Relaxed structures: Mg3Sb2

One point defect at a time was put into strained Mg3Sb2: Mg vacancy (7-fold site); Sb vacancy; Mg interstitial. The perfect cell has 45 atoms. Its lattice was held, and the atoms relaxed.

A neutral Mg vacancy (7-fold site) in Mg3Sb2 (P-3m1), under -1.5% of biaxial strain in the (0001) plane, 45-atom cell, relaxed in PBEsol:
{"group": "R3m", "cell": {"a": 13.451, "c": 21.713}, "sites": [["Mg", "3a", 0, 0, 0.3173], ["Mg", "3a", 0, 0, 0.9897], ["Mg", "9b", 0.0981, 0.1961, 0.575], ["Mg", "9b", 0.1078, 0.5539, 0.5684], ["Mg", "9b", 0.1095, 0.5547, 0.8981], ["Mg", "9b", 0.216, 0.432, 0.7764], ["Mg", "9b", 0.2218, 0.4435, 0.1077], ["Mg", "9b", 0.222, 0.4439, 0.4456], ["Mg", "18c", 0.0034, 0.3414, 0.3219], ["Sb", "3a", 0, 0, 0.1813], ["Sb", "3a", 0, 0, 0.5035], ["Sb", "3a", 0, 0, 0.8564], ["Sb", "9b", 0.1041, 0.2083, 0.7064], ["Sb", "9b", 0.1093, 0.5546, 0.7038], ["Sb", "9b", 0.1099, 0.5549, 0.0325], ["Sb", "18c", 0.0042, 0.3429, 0.1873]]}

A neutral Mg interstitial in Mg3Sb2 (P-3m1), under -1.5% of biaxial strain in the (0001) plane, 45-atom cell, relaxed in PBEsol:
{"group": "R-3m", "cell": {"a": 13.451, "c": 21.713}, "sites": [["Mg", "3a", 0, 0, 0], ["Mg", "3b", 0, 0, 0.5], ["Mg", "6c", 0, 0, 0.3306], ["Mg", "18f", 0, 0.3313, 0], ["Mg", "18h", 0.097, 0.5485, 0.2121], ["Mg", "18h", 0.11, 0.555, 0.5417], ["Mg", "18h", 0.1107, 0.2214, 0.2111], ["Sb", "18h", 0.1074, 0.2149, 0.0737], ["Sb", "18h", 0.1094, 0.2187, 0.4093], ["Sb", "18h", 0.1098, 0.5549, 0.4063]]}
